CaMgCr4O8 (Pmmn)

The starting structure is that of CaFe2O4 (Pmn21), with Fe replaced by Cr, and the Ca on one of its sites replaced by Mg.

VASP relaxed the atoms and the lattice in PBE+U, with PBE PAW potentials (O, Mg, Ca_pv, Cr_pv), a 520 eV cutoff, Gaussian smearing of 0.05 eV, U = 3.7 eV on Cr d and 2×5×4 k-points along the computed cell's own vectors. r2SCAN was run once at that geometry, with no U, from the same starting spins. Its potential for Cr has the 3p shell in the core. The spins are collinear and spin–orbit coupling is left out, so no moment has an orbital part. An atom's moment is the part within a sphere round it, so the atoms' moments needn't add up to the cell's. In a test, such moments on V to Ni lay typically 0.2 to 0.4 μB from measured ordered moments. In a test, a search of spin orders like the one below ended with antiparallel spins for three in four known antiferromagnets, and with parallel ones for seven in eight ferromagnets.

Computing times, on virtual CPUs of a shared server
Method | k-points | Work | Runs | Total CPU time
PBE+U (VASP) | 2×5×4 | 1 cell of 28 atoms, relaxed | 6 | 3.6 h
r2SCAN (VASP) | 2×5×4 | 1 cell of 28 atoms, fixed geometry | 1 | 52 min
A total includes any relaxation, mostly from another method's geometry, and further runs for band edges, spin states, other properties or references, whose cells and meshes can differ.

The PBE+U formation energy is against the pure elements, each relaxed by the same method but with no U on Cr. It includes the fitted corrections of Wang et al. (2021) that the Materials Project uses: −0.687 eV for each O and −1.999 eV for each Cr. In a test on known compounds, such values lay typically 0.05 eV per atom from measured enthalpies, and over 0.18 in one case of ten. It doesn't show whether the crystal is stable against other compounds.

Property | Method and value
Net spin moment of the 28-atom cell | PBE+U gives 0.00 μB, r2SCAN gives 0.00 μB
Formation energy | PBE+U gives −2.587 eV/atom
Volume | PBE+U gives 11.65 Å³ per atom

In PBE+U the state given has antiparallel spins that cancel, and a gap at the computed k-points. Its spins started with sizes of 4 μB on Cr. The crystal was first relaxed from a start with parallel spins, and two other patterns of signs were then tried at that geometry. The lower lay 22 meV per atom of Cr below the first state, so it was relaxed in its turn and is the one given. The first had parallel spins, with a net moment of 24.00 μB for this cell. An order that wasn't tried may lie lower. The relaxation kept the symmetry of the atoms and their starting spins. Any distortions of under 0.02 Å were then averaged out. The crystal started in the space group Pmn21 and ended in Pmmn. That change may belong to this one state at 0 K, and need not be seen in a sample.

The crystal is orthorhombic (Pmmn). Its 28-atom cell in JSON:
{"lattice_angstrom": [[10.7734, 0.0, 0.0], [0.0, 5.0972, 0.0], [0.0, 0.0, 5.9413]], "species": ["O", "O", "O", "O", "O", "O", "O", "O", "O", "O", "O", "O", "O", "O", "O", "O", "Mg", "Mg", "Ca", "Ca", "Cr", "Cr", "Cr", "Cr", "Cr", "Cr", "Cr", "Cr"], "fractional": [[0.6429, 0.1448, 0.25], [0.3571, 0.1448, 0.25], [0.8571, 0.8552, 0.75], [0.1429, 0.8552, 0.75], [0.8402, 0.8173, 0.25], [0.1598, 0.8173, 0.25], [0.6598, 0.1827, 0.75], [0.3402, 0.1827, 0.75], [0.8558, 0.3317, 0.5013], [0.1442, 0.3317, 0.9988], [0.6442, 0.6683, 0.0013], [0.3558, 0.6683, 0.4988], [0.6442, 0.6683, 0.4988], [0.3558, 0.6683, 0.0013], [0.8558, 0.3317, 0.9988], [0.1442, 0.3317, 0.5013], [0.0, 0.1269, 0.75], [0.5, 0.8731, 0.25], [0.5, 0.4725, 0.75], [0.0, 0.5275, 0.25], [0.7634, 0.5099, 0.75], [0.2366, 0.5099, 0.75], [0.75, 0.0, 0.5], [0.25, 0.0, 0.5], [0.7366, 0.4901, 0.25], [0.2634, 0.4901, 0.25], [0.25, 0.0, 0.0], [0.75, 0.0, 0.0]]}

Spin moments in μB, in the same order of atoms:
PBE+U: 0.02 −0.02 0.02 −0.02 0.00 0.00 0.00 0.00 −0.01 0.01 −0.01 0.01 −0.01 0.01 −0.01 0.01 0.00 0.00 0.00 0.00 2.91 −2.91 −2.92 2.92 2.91 −2.91 2.92 −2.92
r2SCAN: 0.01 −0.01 0.01 −0.01 −0.01 0.01 −0.01 0.01 0.00 0.00 0.00 0.00 0.00 0.00 0.00 0.00 0.00 0.00 0.00 0.00 2.83 −2.83 −2.84 2.84 2.83 −2.83 2.84 −2.84